Crystal record: Al3InS6 (R3)

Al3InS6 was built from Al2S3 (R-3c) by replacing 25% of the Al by In in an ordered pattern.

How was it computed?
We optimised the atoms and lattice with plane-wave PBEsol in our DFT code, keeping the symmetry. We then ran the hybrid HSE06@PBE (GPAW) on the result. For comparison we relaxed it with the machine-learned potential MACE-MPA-0.

Computing times, on virtual CPUs of a shared Intel Xeon (Granite Rapids) server
Method | k-points | One run
PBEsol (our DFT code) | 6×6×6 | 78 s on 1 CPU
HSE06@PBE (GPAW) | 3×3×3 | not given
MACE-MPA-0 | n/a | under 1 s on 1 CPU
One run is the wall time to compute the 10-atom cell from scratch, at fixed geometry with those k-points, plus any analysis of its bands, orbitals and charges, which differs between methods.

The HSE06@PBE k-mesh misses a band edge, which was reached by a step of 0.17 eV along the PBEsol bands. The formation energy's elemental references include the S8 molecule.

Where are the atoms?
The crystal is trigonal (R3). Its primitive cell in POSCAR format:
Al3InS6
1.0
3.0802 1.7783 5.5372
-3.0802 1.7783 5.5372
0 -3.5567 5.5372
In Al S
1 3 6
Direct
0.8593 0.8593 0.8593
0.3484 0.3484 0.3484
0.1475 0.1475 0.1475
0.6556 0.6556 0.6556
0.0567 0.4302 0.7509
0.4302 0.7509 0.0567
0.7509 0.0567 0.4302
0.5281 0.28 0.9432
0.28 0.9432 0.5281
0.9432 0.5281 0.28

What does the calculation predict?
Band gap (eV): PBEsol gives 2.15, HSE06@PBE gives 3.13
Formation energy (eV/atom): PBEsol gives −0.967, MACE-MPA-0 gives −0.866
Volume per atom (Å³): PBEsol gives 18.20, MACE-MPA-0 gives 18.74
Mean static permittivity: PBEsol gives 16.5

In PBEsol the gap is indirect; the valence edge is mainly S p; the conduction edge is mainly S p, Al s and In s.

What is known of its stability?
At 0 K, PBEsol finds no imaginary vibration at the zone centre. Its PBEsol energy of mixing from Al2S3 and In2S3 in the R-3c structure is +15 meV/atom.